Relaxed structures: BP

In strained BP, one P atom in 16 was replaced by Si, S or As. All runs used one cell of 32 atoms, in which the atoms and the lattice normal to the strained plane relaxed.

Si substituting for P in BP (I-4m2), under +1.6% of biaxial strain in the (001) plane, 1 in 16, relaxed in PBE (GPAW):
{"group": "I-42m", "cell": {"a": 9.238, "c": 9.037}, "sites": [["B", "8i", 0.1241, 0.1241, 0.3748], ["B", "8i", 0.1286, 0.1286, 0.8724], ["B", "16j", 0.1244, 0.375, 0.1244], ["P", "2b", 0, 0, 0.5], ["P", "4c", 0, 0.5, 0], ["P", "8i", 0.2494, 0.2494, 0.499], ["P", "16j", 0.0007, 0.2501, 0.75], ["Si", "2a", 0, 0, 0]]}

S substituting for P in BP (I-4m2), under +1.6% of biaxial strain in the (001) plane, 1 in 16, relaxed in PBE (GPAW):
{"group": "I-42m", "cell": {"a": 9.238, "c": 8.967}, "sites": [["B", "8i", 0.1249, 0.1249, 0.3749], ["B", "8i", 0.1272, 0.1272, 0.8737], ["B", "16j", 0.125, 0.3746, 0.6252], ["P", "2b", 0, 0, 0.5], ["P", "4c", 0, 0.5, 0], ["P", "8i", 0.2494, 0.2494, 0.5011], ["P", "16j", 0.0011, 0.2501, 0.25], ["S", "2a", 0, 0, 0]]}

As substituting for P in BP (I-4m2), under +1.6% of biaxial strain in the (001) plane, 1 in 16, relaxed in PBE (GPAW):
{"group": "I-42m", "cell": {"a": 9.238, "c": 9.084}, "sites": [["As", "2a", 0, 0, 0], ["B", "8i", 0.1242, 0.1242, 0.3751], ["B", "8i", 0.1299, 0.1299, 0.8702], ["B", "16j", 0.1242, 0.3751, 0.1242], ["P", "2b", 0, 0, 0.5], ["P", "4c", 0, 0.5, 0], ["P", "8i", 0.2489, 0.2489, 0.4994], ["P", "16j", 0.0006, 0.2511, 0.7489]]}
